Relaxed structures: In2Sb2Se3Te3

Sheets with different numbers of (100) layers were taken from layered In2Sb2Se3Te3, stacked as in the bulk. Indices refer to the conventional cell of the ordered crystal (Cm). On the hexagonal axes of the simpler crystal in which Se and Te aren't told apart, (100) is of the type {0001}. Each sheet stands free in vacuum, and its atoms and in-plane lattice relaxed.

A sheet of In2Sb2Se3Te3 (Cm), 1 layer, relaxed in PBE+D3(BJ) (VASP):
10
Lattice="7.1414 0 0 0 4.1493 0 0 0 19.9533" pbc="T T F"
Se 4.731 0 6.474
Se 1.164 2.075 6.463
Sb 2.37 0 7.941
Sb 5.952 2.075 7.955
Te 7.116 0 9.981
Te 3.546 2.075 9.967
In 4.757 0 11.95
In 1.255 2.075 11.99
Se 2.417 0 13.269
Te 5.971 2.075 13.509

A sheet of In2Sb2Se3Te3 (Cm), 2 layers, relaxed in PBE+D3(BJ) (VASP):
20
Lattice="7.1678 0 0 0 4.1615 0 0 0 29.3879" pbc="T T F"
Se 1.167 2.081 6.446
Se 4.754 0 6.467
Sb 2.38 0 7.908
Sb 5.986 2.081 7.943
Te 3.556 2.081 9.939
Te 7.155 0 9.955
In 4.767 0 11.891
In 1.286 2.081 11.97
Se 2.441 0 13.252
Te 5.997 2.081 13.441
Se 0.091 0 15.949
Se 3.622 2.081 15.938
Sb 4.856 0 17.412
Sb 1.271 2.081 17.438
Te 2.47 0 19.434
Te 6.024 2.081 19.432
In 0.138 0 21.431
In 3.653 2.081 21.421
Se 1.296 2.081 22.713
Te 4.882 0 22.963
